Relaxed structures: Si2S3Se

In Si2S3Se, one S atom in 24 (site 2 of 3) was replaced by Cl or As. All runs used one cell of 48 atoms, in which the atoms and the lattice relaxed.

Si2S3Se (Cm), relaxed in HSE06+D3 (VASP):
{"group": "Cm", "cell": {"a": 11.649, "b": 5.605, "c": 5.656, "beta": 118.81}, "sites": [["S", "2a", 0.1107, 0.5, 0.3076], ["S", "2a", 0.1131, 0, 0.9124], ["S", "2a", 0.3923, 0.5, 0.102], ["Se", "2a", 0.3777, 0, 0.6578], ["Si", "4b", 0.0001, 0.2471, 0]]}

Cl substituting for S (site 2 of 3) in Si2S3Se (Cm), 1 in 24, spin-polarized, relaxed in HSE06+D3 (VASP):
48
Lattice="8.8597 -5.6266 5.1291 -8.8597 -5.6266 -5.1291 5.6076 5.6266 -9.7899" pbc="T T T"
Cl -0.7 0 -11.553
S 1.332 -2.866 -10.377
Si -0.203 -1.507 -9.816
S -1.8 -2.869 -9.489
S 4.039 0 -9.39
Se -5.592 -2.824 -8.325
Se 0.247 0 -8.161
Se 6.081 -2.805 -8.102
Se 6.081 2.805 -8.102
S -3.466 -5.627 -6.532
S 2.394 -2.823 -6.431
S 8.206 0 -6.334
S -7.323 -5.627 -5.613
S -1.493 -2.821 -5.489
S 4.363 -5.627 -5.354
S 4.349 0 -5.381
S 10.191 -2.761 -5.248
Si -3.039 -4.202 -5.005
Si -3.026 -1.424 -5.01
Si 2.817 -7.018 -4.893
Si 2.817 -4.235 -4.893
Si 2.807 -1.39 -4.91
Si 2.807 1.39 -4.91
Si 8.631 -1.394 -4.788
Si 8.631 1.394 -4.788
Si 8.656 -4.119 -4.687
S -4.592 -2.806 -4.598
S 1.256 -5.627 -4.495
S 1.241 0 -4.525
S 7.059 -2.757 -4.36
S 12.907 0 -4.245
Se -2.582 -5.627 -3.301
Se 3.267 -2.803 -3.196
Se 9.1 0 -3.07
S -0.441 -8.446 -1.534
S -0.441 -2.807 -1.534
S 5.407 -5.627 -1.408
S 11.254 -2.804 -1.302
S 1.527 -5.627 -0.503
S 7.367 -2.806 -0.36
Si -0.004 -9.863 -0.002
Si -0.01 -7.017 -0.013
Si -0.01 -4.237 -0.013
Si -0.004 -1.391 -0.002
Si 5.834 -4.203 0.119
Si 5.821 -1.424 0.124
S 4.268 -2.821 0.531
Se 6.31 -5.627 1.817

Cl substituting for S (site 2 of 3) in Si2S3Se (Cm), 1 in 24, spin-polarized, relaxed in rVV10 (our DFT code):
48
Lattice="8.4172 -5.6912 4.868 -8.4172 -5.6912 -4.868 5.4928 5.6912 -9.5766" pbc="T T T"
Cl -0.581 0 -11.308
S 1.496 -2.898 -10.111
Si -0.07 -1.532 -9.524
S -1.69 -2.908 -9.171
S 3.901 0 -9.146
Se -5.223 -2.859 -7.912
Se 5.957 -2.837 -7.851
Se 5.957 2.837 -7.851
Se 0.36 0 -7.828
S -3.263 -5.691 -6.383
S 2.343 -2.858 -6.356
S 7.903 0 -6.346
S -6.857 -5.691 -5.388
S 4.336 -5.691 -5.264
S -1.272 -2.852 -5.337
S 4.316 0 -5.295
S 9.913 -2.794 -5.243
Si 2.765 -7.098 -4.784
Si -2.84 -4.251 -4.824
Si 2.765 -4.284 -4.784
Si -2.828 -1.44 -4.829
Si 2.75 -1.407 -4.805
Si 8.325 -1.409 -4.769
Si 2.75 1.407 -4.805
Si 8.325 1.409 -4.769
Si 8.348 -4.159 -4.656
S 1.182 -5.691 -4.365
S -4.414 -2.838 -4.385
S 1.158 0 -4.405
S 6.727 -2.784 -4.303
S 12.333 0 -4.263
Se -2.401 -5.691 -3.074
Se 3.194 -2.832 -3.044
Se 8.779 0 -3.01
S -0.442 -8.542 -1.57
S -0.442 -2.84 -1.57
S 5.16 -5.691 -1.519
S 10.76 -2.833 -1.488
S 1.546 -5.691 -0.532
S 7.145 -2.839 -0.469
Si -0.001 -9.976 -0.008
Si -0.013 -7.097 -0.017
Si -0.013 -4.286 -0.017
Si 5.589 -4.251 0.039
Si -0.001 -1.407 -0.008
Si 5.577 -1.44 0.044
S 4.004 -2.853 0.483
Se 6.052 -5.691 1.781

Cl substituting for S (site 2 of 3) in Si2S3Se (Cm), 1 in 24, spin-polarized, relaxed in r2SCAN+D3(BJ) (our DFT code):
48
Lattice="8.464 -5.6117 4.9001 -8.464 -5.6117 -4.9001 5.5221 5.6117 -9.6376" pbc="T T T"
Cl -0.563 0 -11.34
S 1.475 -2.853 -10.167
Si -0.074 -1.51 -9.586
S -1.672 -2.872 -9.239
S 3.946 0 -9.221
Se -5.255 -2.815 -8.009
Se 5.974 -2.796 -7.932
Se 0.35 0 -7.923
Se 5.974 2.796 -7.932
S -3.268 -5.612 -6.4
S 2.354 -2.815 -6.371
S 7.956 0 -6.357
S -6.913 -5.612 -5.386
S 4.33 -5.612 -5.295
S -1.305 -2.811 -5.347
S 9.939 -2.759 -5.267
S 4.311 0 -5.32
Si -2.859 -4.192 -4.856
Si -2.849 -1.419 -4.859
Si 2.776 -7 -4.82
Si 2.776 -4.224 -4.82
Si 2.762 -1.388 -4.834
Si 8.376 -1.389 -4.796
Si 2.762 1.388 -4.834
Si 8.376 1.389 -4.796
Si 8.39 -4.102 -4.686
S 1.21 -5.612 -4.402
S -4.419 -2.8 -4.431
S 1.191 0 -4.425
S 6.792 -2.74 -4.339
S 12.425 0 -4.303
Se -2.427 -5.612 -3.136
Se 3.209 -2.796 -3.109
Se 8.835 0 -3.069
S -0.426 -8.425 -1.549
S 5.197 -5.612 -1.502
S -0.426 -2.799 -1.549
S 10.818 -2.797 -1.471
S 1.535 -5.612 -0.509
S 7.159 -2.801 -0.447
Si 0.001 -9.836 0
Si -0.011 -6.998 -0.012
Si -0.011 -4.225 -0.012
Si 5.615 -4.193 0.041
Si 0.001 -1.388 0
Si 5.605 -1.42 0.044
S 4.045 -2.812 0.469
Se 6.068 -5.612 1.754

As substituting for S (site 2 of 3) in Si2S3Se (Cm), 1 in 24, spin-polarized, relaxed in HSE06+D3 (VASP):
48
Lattice="8.8783 -5.62 5.1887 -8.8783 -5.62 -5.1887 5.5346 5.62 -9.7563" pbc="T T T"
As -0.665 0 -11.763
S 1.317 -2.877 -10.315
Si -0.236 -1.449 -9.968
Si -0.236 1.449 -9.968
Si -0.272 -4.211 -9.862
S -1.822 -2.808 -9.504
S 3.972 0 -9.34
Se -5.628 -2.82 -8.361
Se 0.205 0 -8.273
Se 6.005 -2.83 -8.082
Se 6.005 2.83 -8.082
S -3.525 -5.62 -6.527
S 2.344 -2.818 -6.4
S 8.182 0 -6.209
S -1.537 -2.843 -5.453
S 4.319 0 -5.354
S 4.324 -5.62 -5.338
S 10.195 -2.743 -5.126
Si -3.117 -4.193 -5
Si -3.058 -1.419 -5.01
Si 2.781 -7.012 -4.866
Si 2.781 -4.228 -4.866
Si 2.775 -1.387 -4.881
Si 2.775 1.387 -4.881
Si 8.606 -1.409 -4.673
S -4.656 -2.777 -4.629
S 1.224 -5.62 -4.453
S 1.21 0 -4.492
S 7.057 -2.812 -4.315
S 12.837 0 -4.179
Se -2.721 -5.62 -3.273
Se 3.25 -2.8 -3.173
Se 9.024 0 -2.952
S -0.451 -8.411 -1.548
S -0.451 -2.828 -1.548
S 5.44 -5.62 -1.364
S 11.222 -2.802 -1.211
S 1.502 0 -0.57
S 1.537 -5.62 -0.48
S 7.341 -2.777 -0.264
Si -0.021 -9.851 -0.04
Si -0.007 -7.008 -0.007
Si -0.007 -4.232 -0.007
Si -0.021 -1.389 -0.04
Si 5.82 -4.201 0.178
Si 5.762 -1.427 0.189
S 4.222 -2.843 0.56
Se 6.282 -5.62 1.881

As substituting for S (site 2 of 3) in Si2S3Se (Cm), 1 in 24, spin-polarized, relaxed in rVV10 (our DFT code):
48
Lattice="8.4708 -5.6832 4.9481 -8.4708 -5.6832 -4.9481 5.4074 5.6832 -9.5211" pbc="T T T"
As -0.496 0 -11.53
S 1.457 -2.926 -10.025
Si -0.113 -1.456 -9.692
Si -0.113 1.456 -9.692
Si -0.17 -4.257 -9.564
Si 5.406 -1.404 -9.52
Si 5.406 1.404 -9.52
S -1.733 -2.828 -9.203
S 3.827 0 -9.079
Se -5.291 -2.861 -7.957
Se 0.298 0 -7.936
Se 0.222 -5.683 -7.796
Se 5.858 -2.875 -7.802
Se 5.858 2.875 -7.802
S -3.368 -5.683 -6.379
S 2.274 -2.855 -6.307
S 7.88 0 -6.183
S -1.343 -2.88 -5.319
S 4.28 0 -5.256
S 4.288 -5.683 -5.231
S 9.928 -2.757 -5.077
Si -2.948 -4.235 -4.832
Si -2.879 -1.433 -4.839
Si 2.711 -1.402 -4.768
Si 2.711 1.402 -4.768
Si 2.721 -7.093 -4.739
Si 2.721 -4.274 -4.739
Si 8.301 -1.426 -4.616
S -4.499 -2.803 -4.413
S 1.12 0 -4.367
S 1.145 -5.683 -4.293
S 6.738 -2.855 -4.255
S 12.269 0 -4.164
Se -2.553 -5.683 -3.057
Se 3.18 -2.822 -3.009
S -0.443 -8.494 -1.583
S -0.443 -2.873 -1.583
S 5.203 -5.683 -1.463
S 10.745 -2.828 -1.359
S 1.501 0 -0.628
S 1.572 -5.683 -0.475
S 7.128 -2.803 -0.371
Si -0.034 -9.961 -0.05
Si -0.034 -1.405 -0.05
Si 5.592 -4.25 0.109
Si 5.523 -1.448 0.116
S 3.971 -2.881 0.535
Se 6.051 -5.683 1.852

As substituting for S (site 2 of 3) in Si2S3Se (Cm), 1 in 24, spin-polarized, relaxed in r2SCAN+D3(BJ) (our DFT code):
48
Lattice="8.549 -5.601 4.9903 -8.549 -5.601 -4.9903 5.4193 5.601 -9.5371" pbc="T T T"
As -0.556 0 -11.512
S 1.411 -2.87 -10.052
Si -0.151 -1.437 -9.709
Si -0.151 1.437 -9.709
Si -0.192 -4.196 -9.605
S -1.748 -2.795 -9.241
S 3.846 0 -9.111
Se -5.363 -2.814 -8.036
Se 0.263 0 -7.989
Se 5.866 -2.823 -7.853
Se 5.866 2.823 -7.853
S -3.399 -5.601 -6.384
S 2.288 -2.81 -6.298
S 7.941 0 -6.166
S -1.396 -2.834 -5.329
S 4.281 -5.601 -5.23
S 4.275 0 -5.248
S 9.96 -2.731 -5.062
Si -2.921 -1.413 -4.86
Si -2.982 -4.177 -4.849
Si 2.72 -1.383 -4.77
Si 2.721 1.383 -4.77
Si 2.728 -6.99 -4.749
Si 2.728 -4.212 -4.749
Si 8.357 -1.405 -4.614
S -4.522 -2.766 -4.441
S 1.147 0 -4.372
S 1.166 -5.601 -4.319
S 6.801 -2.806 -4.251
S 12.379 0 -4.143
Se -2.58 -5.601 -3.111
Se 3.186 -2.787 -3.045
Se 8.753 0 -2.878
S -0.446 -8.379 -1.569
S -0.446 -2.823 -1.569
S 5.235 -5.601 -1.421
S 10.837 -2.791 -1.307
S 1.497 0 -0.599
S 1.547 -5.601 -0.479
S 7.153 -2.767 -0.339
Si -0.029 -9.817 -0.046
Si -0.01 -6.985 -0.009
Si -0.01 -4.217 -0.009
Si -0.029 -1.385 -0.046
Si 5.628 -4.188 0.131
Si 5.568 -1.424 0.141
S 4.028 -2.835 0.549
Se 6.095 -5.601 1.841
